Relaxed structures: HgSbP

In HgSbP, one P atom in 24 was replaced by Si or S. All runs used one cell of 72 atoms, in which the atoms and the lattice relaxed.

HgSbP (P3m1), relaxed in r2SCAN:
{"group": "P3m1", "cell": {"a": 3.863, "c": 5.842}, "sites": [["Hg", "1a", 0, 0, 0.9973], ["P", "1c", "2/3", "1/3", 0.6458], ["Sb", "1b", "1/3", "2/3", 0.4044]]}

HgSbP (P3m1), relaxed in PBEsol:
{"group": "P3m1", "cell": {"a": 3.823, "c": 5.489}, "sites": [["Hg", "1a", 0, 0, 0.9924], ["P", "1c", "2/3", "1/3", 0.6616], ["Sb", "1b", "1/3", "2/3", 0.3935]]}

Si substituting for P in HgSbP (P3m1), 1 in 24, relaxed in r2SCAN:
{"group": "R3", "cell": {"a": 13.402, "c": 34.939}, "sites": [["Hg", "9b", 0.0001, 0.6691, 0.6671], ["Hg", "9b", 0.0008, 0.1637, 0.6671], ["Hg", "9b", 0.0012, 0.1633, 0.8331], ["Hg", "9b", 0.0023, 0.6741, 0.8341], ["Hg", "9b", 0.0026, 0.1669, 0.0006], ["Hg", "9b", 0.1642, 0.4974, 0.1671], ["Hg", "9b", 0.1661, 0.4983, 0.8342], ["Hg", "9b", 0.1683, 0.0035, 0.3339], ["P", "3a", 0, 0, 0.0607], ["P", "3a", 0, 0, 0.2265], ["P", "3a", 0, 0, 0.3941], ["P", "3a", 0, 0, 0.5568], ["P", "3a", 0, 0, 0.8934], ["P", "9b", 0.0006, 0.4993, 0.8921], ["P", "9b", 0.0042, 0.5026, 0.0587], ["P", "9b", 0.1663, 0.3334, 0.0599], ["P", "9b", 0.1664, 0.3336, 0.5589], ["P", "9b", 0.1667, 0.3338, 0.8934], ["P", "9b", 0.1683, 0.8307, 0.7256], ["Sb", "9b", 0.0004, 0.8332, 0.2664], ["Sb", "9b", 0.0006, 0.8337, 0.1005], ["Sb", "9b", 0.0009, 0.334, 0.4328], ["Sb", "9b", 0.0028, 0.3358, 0.2669], ["Sb", "9b", 0.1661, 0.1659, 0.7627], ["Sb", "9b", 0.1661, 0.166, 0.5978], ["Sb", "9b", 0.1662, 0.667, 0.5999], ["Sb", "9b", 0.1667, 0.6669, 0.1004], ["Si", "3a", 0, 0, 0.7193]]}

Si substituting for P in HgSbP (P3m1), 1 in 24, relaxed in PBEsol:
{"group": "R3", "cell": {"a": 13.257, "c": 32.819}, "sites": [["Hg", "9b", 0, 0.6674, 0.1654], ["Hg", "9b", 0, 0.1668, 0.832], ["Hg", "9b", 0.0012, 0.1679, 0.6651], ["Hg", "9b", 0.0013, 0.167, 0.4987], ["Hg", "9b", 0.0033, 0.6678, 0.6654], ["Hg", "9b", 0.1647, 0.0009, 0.165], ["Hg", "9b", 0.1652, 0.0004, 0.9993], ["Hg", "9b", 0.1663, 0.4988, 0.9986], ["P", "3a", 0, 0, 0.278], ["P", "3a", 0, 0, 0.4429], ["P", "3a", 0, 0, 0.6101], ["P", "3a", 0, 0, 0.7762], ["P", "3a", 0, 0, 0.9435], ["P", "9b", 0.0001, 0.4994, 0.2766], ["P", "9b", 0.0005, 0.5004, 0.6103], ["P", "9b", 0.0025, 0.5018, 0.4433], ["P", "9b", 0.1666, 0.3334, 0.4435], ["P", "9b", 0.1669, 0.8331, 0.2773], ["P", "9b", 0.1671, 0.8314, 0.1101], ["Sb", "9b", 0.0001, 0.8335, 0.0668], ["Sb", "9b", 0.0002, 0.3329, 0.0655], ["Sb", "9b", 0.0002, 0.8333, 0.5655], ["Sb", "9b", 0.0004, 0.3311, 0.2317], ["Sb", "9b", 0.0008, 0.8339, 0.3984], ["Sb", "9b", 0.1664, 0.6667, 0.8997], ["Sb", "9b", 0.1666, 0.1664, 0.8986], ["Sb", "9b", 0.1667, 0.1657, 0.7316], ["Si", "3a", 0, 0, 0.1136]]}

S substituting for P in HgSbP (P3m1), 1 in 24, relaxed in r2SCAN:
{"group": "R3", "cell": {"a": 13.4, "c": 34.709}, "sites": [["Hg", "9b", 0.0002, 0.166, 0.6676], ["Hg", "9b", 0.0003, 0.6679, 0.3337], ["Hg", "9b", 0.002, 0.1663, 0.5004], ["Hg", "9b", 0.0023, 0.1691, 0.3333], ["Hg", "9b", 0.0046, 0.6706, 0.167], ["Hg", "9b", 0.1643, 0.4951, 0.6668], ["Hg", "9b", 0.165, 0.4977, 0.501], ["Hg", "9b", 0.1671, 0.4991, 0.8332], ["P", "3a", 0, 0, 0.0567], ["P", "3a", 0, 0, 0.2243], ["P", "3a", 0, 0, 0.3903], ["P", "3a", 0, 0, 0.5594], ["P", "3a", 0, 0, 0.8919], ["P", "9b", 0, 0.5036, 0.8912], ["P", "9b", 0.0003, 0.4994, 0.7245], ["P", "9b", 0.0008, 0.5, 0.5585], ["P", "9b", 0.0024, 0.5019, 0.3931], ["P", "9b", 0.1664, 0.8324, 0.5591], ["P", "9b", 0.1668, 0.8307, 0.3929], ["S", "3a", 0, 0, 0.7299], ["Sb", "9b", 0, 0.8328, 0.5999], ["Sb", "9b", 0.0001, 0.8254, 0.7705], ["Sb", "9b", 0.0005, 0.8348, 0.0983], ["Sb", "9b", 0.0005, 0.3335, 0.0996], ["Sb", "9b", 0.0005, 0.8338, 0.9328], ["Sb", "9b", 0.0006, 0.3338, 0.9322], ["Sb", "9b", 0.1663, 0.1656, 0.4315], ["Sb", "9b", 0.1664, 0.1661, 0.2654]]}

S substituting for P in HgSbP (P3m1), 1 in 24, relaxed in PBEsol:
{"group": "R3", "cell": {"a": 13.249, "c": 32.908}, "sites": [["Hg", "9b", 0.0004, 0.6669, 0.0014], ["Hg", "9b", 0.0006, 0.1664, 0.1676], ["Hg", "9b", 0.0006, 0.1658, 0.5011], ["Hg", "9b", 0.0016, 0.1684, 0.3343], ["Hg", "9b", 0.0032, 0.669, 0.1681], ["Hg", "9b", 0.1655, 0.4981, 0.3349], ["Hg", "9b", 0.1661, 0.4984, 0.6676], ["Hg", "9b", 0.1666, 0.4992, 0.5014], ["P", "3a", 0, 0, 0.055], ["P", "3a", 0, 0, 0.223], ["P", "3a", 0, 0, 0.3886], ["P", "3a", 0, 0, 0.5569], ["P", "3a", 0, 0, 0.8896], ["P", "9b", 0, 0.4997, 0.7225], ["P", "9b", 0.0001, 0.4999, 0.5563], ["P", "9b", 0.0003, 0.5002, 0.2232], ["P", "9b", 0.0019, 0.501, 0.3899], ["P", "9b", 0.1645, 0.8308, 0.2228], ["P", "9b", 0.1675, 0.3351, 0.3898], ["S", "3a", 0, 0, 0.7256], ["Sb", "9b", 0, 0.8341, 0.4335], ["Sb", "9b", 0, 0.8331, 0.9342], ["Sb", "9b", 0.0003, 0.8337, 0.6017], ["Sb", "9b", 0.0004, 0.3333, 0.1011], ["Sb", "9b", 0.0009, 0.3334, 0.9341], ["Sb", "9b", 0.1599, 0.6668, 0.4372], ["Sb", "9b", 0.166, 0.1659, 0.1001], ["Sb", "9b", 0.1667, 0.6668, 0.9344]]}
